Relaxed structures: In3Ga4P6As

Biaxial strain was applied to In3Ga4P6As in the (0001) plane. Positive strain is tensile. Indices refer to the conventional cell of the ordered crystal (R3m). The atoms and the rest of the lattice relaxed, so that the only stress is the imposed one.

In3Ga4P6As (R3m), relaxed in HSE06 (VASP):
{"group": "R3m", "cell": {"a": 4.015, "c": 69.117}, "sites": [["As", "3a", 0, 0, 0.4651], ["Ga", "3a", 0, 0, 0.0009], ["Ga", "3a", 0, 0, 0.1436], ["Ga", "3a", 0, 0, 0.4295], ["Ga", "3a", 0, 0, 0.8552], ["In", "3a", 0, 0, 0.2866], ["In", "3a", 0, 0, 0.5695], ["In", "3a", 0, 0, 0.7153], ["P", "3a", 0, 0, 0.035], ["P", "3a", 0, 0, 0.1779], ["P", "3a", 0, 0, 0.3236], ["P", "3a", 0, 0, 0.6063], ["P", "3a", 0, 0, 0.7522], ["P", "3a", 0, 0, 0.8893]]}

In3Ga4P6As (R3m), relaxed in PBEsol (VASP):
{"group": "R3m", "cell": {"a": 3.999, "c": 68.829}, "sites": [["As", "3a", 0, 0, 0.4651], ["Ga", "3a", 0, 0, 0.0008], ["Ga", "3a", 0, 0, 0.1437], ["Ga", "3a", 0, 0, 0.4295], ["Ga", "3a", 0, 0, 0.8551], ["In", "3a", 0, 0, 0.2867], ["In", "3a", 0, 0, 0.5695], ["In", "3a", 0, 0, 0.7153], ["P", "3a", 0, 0, 0.035], ["P", "3a", 0, 0, 0.1779], ["P", "3a", 0, 0, 0.3237], ["P", "3a", 0, 0, 0.6063], ["P", "3a", 0, 0, 0.7523], ["P", "3a", 0, 0, 0.8892]]}

In3Ga4P6As (R3m), +1% biaxial strain in the (0001) plane, relaxed in HSE06 (VASP):
{"group": "R3m", "cell": {"a": 4.056, "c": 68.788}, "sites": [["As", "3a", 0, 0, 0.5348], ["Ga", "3a", 0, 0, 0.1448], ["Ga", "3a", 0, 0, 0.5706], ["Ga", "3a", 0, 0, 0.8564], ["Ga", "3a", 0, 0, 0.9992], ["In", "3a", 0, 0, 0.2849], ["In", "3a", 0, 0, 0.4306], ["In", "3a", 0, 0, 0.7135], ["P", "3a", 0, 0, 0.1105], ["P", "3a", 0, 0, 0.2477], ["P", "3a", 0, 0, 0.3936], ["P", "3a", 0, 0, 0.6764], ["P", "3a", 0, 0, 0.822], ["P", "3a", 0, 0, 0.9649]]}

In3Ga4P6As (R3m), +1% biaxial strain in the (0001) plane, relaxed in PBEsol (VASP):
{"group": "R3m", "cell": {"a": 4.039, "c": 68.477}, "sites": [["As", "3a", 0, 0, 0.4652], ["Ga", "3a", 0, 0, 0.0008], ["Ga", "3a", 0, 0, 0.1436], ["Ga", "3a", 0, 0, 0.4294], ["Ga", "3a", 0, 0, 0.8551], ["In", "3a", 0, 0, 0.2865], ["In", "3a", 0, 0, 0.5694], ["In", "3a", 0, 0, 0.7152], ["P", "3a", 0, 0, 0.0351], ["P", "3a", 0, 0, 0.178], ["P", "3a", 0, 0, 0.3237], ["P", "3a", 0, 0, 0.6064], ["P", "3a", 0, 0, 0.7523], ["P", "3a", 0, 0, 0.8894]]}

In3Ga4P6As (R3m), +1% biaxial strain in the (0001) plane, relaxed in r2SCAN (VASP):
{"group": "R3m", "cell": {"a": 4.056, "c": 68.702}, "sites": [["As", "3a", 0, 0, 0.4652], ["Ga", "3a", 0, 0, 0.0008], ["Ga", "3a", 0, 0, 0.1436], ["Ga", "3a", 0, 0, 0.4295], ["Ga", "3a", 0, 0, 0.8551], ["In", "3a", 0, 0, 0.2865], ["In", "3a", 0, 0, 0.5694], ["In", "3a", 0, 0, 0.7151], ["P", "3a", 0, 0, 0.0351], ["P", "3a", 0, 0, 0.1779], ["P", "3a", 0, 0, 0.3237], ["P", "3a", 0, 0, 0.6064], ["P", "3a", 0, 0, 0.7524], ["P", "3a", 0, 0, 0.8894]]}

In3Ga4P6As (R3m), +2% biaxial strain in the (0001) plane, relaxed in HSE06 (VASP):
{"group": "R3m", "cell": {"a": 4.096, "c": 68.413}, "sites": [["As", "3a", 0, 0, 0.5347], ["Ga", "3a", 0, 0, 0.1449], ["Ga", "3a", 0, 0, 0.5707], ["Ga", "3a", 0, 0, 0.8565], ["Ga", "3a", 0, 0, 0.9993], ["In", "3a", 0, 0, 0.2851], ["In", "3a", 0, 0, 0.4307], ["In", "3a", 0, 0, 0.7137], ["P", "3a", 0, 0, 0.1103], ["P", "3a", 0, 0, 0.2477], ["P", "3a", 0, 0, 0.3935], ["P", "3a", 0, 0, 0.6763], ["P", "3a", 0, 0, 0.8219], ["P", "3a", 0, 0, 0.9648]]}

In3Ga4P6As (R3m), +2% biaxial strain in the (0001) plane, relaxed in PBEsol (VASP):
{"group": "R3m", "cell": {"a": 4.079, "c": 68.144}, "sites": [["As", "3a", 0, 0, 0.4653], ["Ga", "3a", 0, 0, 0.0007], ["Ga", "3a", 0, 0, 0.1435], ["Ga", "3a", 0, 0, 0.4293], ["Ga", "3a", 0, 0, 0.8551], ["In", "3a", 0, 0, 0.2864], ["In", "3a", 0, 0, 0.5693], ["In", "3a", 0, 0, 0.715], ["P", "3a", 0, 0, 0.0352], ["P", "3a", 0, 0, 0.1781], ["P", "3a", 0, 0, 0.3238], ["P", "3a", 0, 0, 0.6065], ["P", "3a", 0, 0, 0.7524], ["P", "3a", 0, 0, 0.8896]]}

In3Ga4P6As (R3m), +2% biaxial strain in the (0001) plane, relaxed in r2SCAN (VASP):
{"group": "R3m", "cell": {"a": 4.096, "c": 68.382}, "sites": [["As", "3a", 0, 0, 0.5347], ["Ga", "3a", 0, 0, 0.1449], ["Ga", "3a", 0, 0, 0.5706], ["Ga", "3a", 0, 0, 0.8565], ["Ga", "3a", 0, 0, 0.9992], ["In", "3a", 0, 0, 0.285], ["In", "3a", 0, 0, 0.4307], ["In", "3a", 0, 0, 0.7137], ["P", "3a", 0, 0, 0.1105], ["P", "3a", 0, 0, 0.2476], ["P", "3a", 0, 0, 0.3935], ["P", "3a", 0, 0, 0.6762], ["P", "3a", 0, 0, 0.822], ["P", "3a", 0, 0, 0.9648]]}

In3Ga4P6As (R3m), +3% biaxial strain in the (0001) plane, relaxed in HSE06 (VASP):
{"group": "R3m", "cell": {"a": 4.136, "c": 68.11}, "sites": [["As", "3a", 0, 0, 0.5347], ["Ga", "3a", 0, 0, 0.1448], ["Ga", "3a", 0, 0, 0.5708], ["Ga", "3a", 0, 0, 0.8566], ["Ga", "3a", 0, 0, 0.9994], ["In", "3a", 0, 0, 0.2852], ["In", "3a", 0, 0, 0.4307], ["In", "3a", 0, 0, 0.7138], ["P", "3a", 0, 0, 0.1101], ["P", "3a", 0, 0, 0.2477], ["P", "3a", 0, 0, 0.3934], ["P", "3a", 0, 0, 0.6763], ["P", "3a", 0, 0, 0.8218], ["P", "3a", 0, 0, 0.9647]]}

In3Ga4P6As (R3m), +3% biaxial strain in the (0001) plane, relaxed in PBEsol (VASP):
{"group": "R3m", "cell": {"a": 4.119, "c": 67.804}, "sites": [["As", "3a", 0, 0, 0.4653], ["Ga", "3a", 0, 0, 0.0006], ["Ga", "3a", 0, 0, 0.1434], ["Ga", "3a", 0, 0, 0.4292], ["Ga", "3a", 0, 0, 0.855], ["In", "3a", 0, 0, 0.2862], ["In", "3a", 0, 0, 0.5692], ["In", "3a", 0, 0, 0.7148], ["P", "3a", 0, 0, 0.0353], ["P", "3a", 0, 0, 0.1782], ["P", "3a", 0, 0, 0.3238], ["P", "3a", 0, 0, 0.6066], ["P", "3a", 0, 0, 0.7524], ["P", "3a", 0, 0, 0.8898]]}

In3Ga4P6As (R3m), +3% biaxial strain in the (0001) plane, relaxed in r2SCAN (VASP):
{"group": "R3m", "cell": {"a": 4.136, "c": 68.073}, "sites": [["As", "3a", 0, 0, 0.5346], ["Ga", "3a", 0, 0, 0.1449], ["Ga", "3a", 0, 0, 0.5707], ["Ga", "3a", 0, 0, 0.8566], ["Ga", "3a", 0, 0, 0.9993], ["In", "3a", 0, 0, 0.2852], ["In", "3a", 0, 0, 0.4308], ["In", "3a", 0, 0, 0.7138], ["P", "3a", 0, 0, 0.1103], ["P", "3a", 0, 0, 0.2476], ["P", "3a", 0, 0, 0.3934], ["P", "3a", 0, 0, 0.6762], ["P", "3a", 0, 0, 0.8219], ["P", "3a", 0, 0, 0.9647]]}

In3Ga4P6As (R3m), +3% biaxial strain in the (0001) plane, other dimensions held, relaxed in HSE06 (VASP):
{"group": "R3m", "cell": {"a": 4.136, "c": 69.123}, "sites": [["As", "3a", 0, 0, 0.5347], ["Ga", "3a", 0, 0, 0.1447], ["Ga", "3a", 0, 0, 0.5706], ["Ga", "3a", 0, 0, 0.8565], ["Ga", "3a", 0, 0, 0.9992], ["In", "3a", 0, 0, 0.2851], ["In", "3a", 0, 0, 0.4306], ["In", "3a", 0, 0, 0.7138], ["P", "3a", 0, 0, 0.1103], ["P", "3a", 0, 0, 0.2478], ["P", "3a", 0, 0, 0.3935], ["P", "3a", 0, 0, 0.6764], ["P", "3a", 0, 0, 0.8219], ["P", "3a", 0, 0, 0.9648]]}

In3Ga4P6As (R3m), +3% biaxial strain in the (0001) plane, other dimensions held, relaxed in PBEsol (VASP):
{"group": "R3m", "cell": {"a": 4.119, "c": 68.828}, "sites": [["As", "3a", 0, 0, 0.4653], ["Ga", "3a", 0, 0, 0.0007], ["Ga", "3a", 0, 0, 0.1436], ["Ga", "3a", 0, 0, 0.4293], ["Ga", "3a", 0, 0, 0.8552], ["In", "3a", 0, 0, 0.2863], ["In", "3a", 0, 0, 0.5693], ["In", "3a", 0, 0, 0.7149], ["P", "3a", 0, 0, 0.0352], ["P", "3a", 0, 0, 0.1781], ["P", "3a", 0, 0, 0.3237], ["P", "3a", 0, 0, 0.6065], ["P", "3a", 0, 0, 0.7523], ["P", "3a", 0, 0, 0.8896]]}

In3Ga4P6As (R3m), +3% biaxial strain in the (0001) plane, other dimensions held, relaxed in r2SCAN (VASP):
{"group": "R3m", "cell": {"a": 4.136, "c": 69.121}, "sites": [["As", "3a", 0, 0, 0.5347], ["Ga", "3a", 0, 0, 0.1448], ["Ga", "3a", 0, 0, 0.5706], ["Ga", "3a", 0, 0, 0.8564], ["Ga", "3a", 0, 0, 0.9992], ["In", "3a", 0, 0, 0.2851], ["In", "3a", 0, 0, 0.4307], ["In", "3a", 0, 0, 0.7137], ["P", "3a", 0, 0, 0.1104], ["P", "3a", 0, 0, 0.2477], ["P", "3a", 0, 0, 0.3935], ["P", "3a", 0, 0, 0.6763], ["P", "3a", 0, 0, 0.822], ["P", "3a", 0, 0, 0.9648]]}
